Crystal record: CaZnSi3 (I4mm)

This crystal was derived from CaCuSi3 (Imm2) by replacing Cu by Zn.

How was it computed?
We optimised the atoms and lattice with plane-wave r2SCAN, keeping the symmetry. For comparison we relaxed it with PBEsol.

Computing times, on virtual CPUs of a shared AMD EPYC server
Method | k-points | One run
r2SCAN | 10×10×10 | 48 s on 1 CPU
PBEsol | 10×10×10 | 30 s on 1 CPU
r2SCAN+SOC | 10×10×10 | 86 s on 1 CPU
HSE06 | 8×8×8 | 50 s on 4 CPUs
One run is the wall time to compute the 5-atom cell from scratch, at fixed geometry with those k-points, plus any analysis of its bands, orbitals and charges, which differs between methods.

The plasma energy is the unscreened one, from the bands' slopes on the Fermi surface, which was sampled on a fine grid of its own, and not on the k-mesh. It is not the plasmon's energy, which is shifted by transitions between bands. Among metals that have been measured, Drude fits to optical data mostly come within 10% of such values for simple and noble metals. They are up to about 40% lower for transition metals and their compounds, and lower still for strongly correlated ones. The mean over directions is a root mean square, and can be far from the value in any one direction: here the values in the basal plane and along c differ by a factor of up to 3.2. The resistivity is only the part that phonons cause in a perfect, ordered crystal, by the Boltzmann equation with harmonic phonons and no thermal expansion. In tests, half of 74 compounds measured 1.1 to 2 times r2SCAN's value, or 1.2 to 2.1 times PBEsol's, in part from their defects. A quarter measured more, carbides often several times as much, and a few about a third less than was computed. The mean over directions is the inverse of the mean conductivity, and is near a polycrystal's value.

Where are the atoms?
{"space_group": "I4mm (No. 107)", "abc_angstrom": [4.409, 4.409, 9.418], "angles": [90, 90, 90], "sites": [["Si", "2a", 0, 0, 0.373], ["Si", "4b", 0, 0.5, 0.2572], ["Ca", "2a", 0, 0, 0.0058], ["Zn", "2a", 0, 0, 0.6301]]}

What is known of its stability?
At 0 K, PBEsol finds no imaginary vibration in a supercell of 320 atoms, though the machine-learned potential PET-MAD-S 1.6 finds almost no stiffness against one strain.

What does the calculation predict?
Method | Formation energy (eV/atom) | Volume per atom (Å³) | Resistivity from phonons at 300 K (mean over directions), in μΩ cm | Drude plasma energy (mean over directions), in eV
r2SCAN | −0.128 | 18.31 | n/a | 6.93
PBEsol | −0.192 | 18.00 | 18.1 | 6.83

It has no band gap in r2SCAN. It has none in HSE06 either.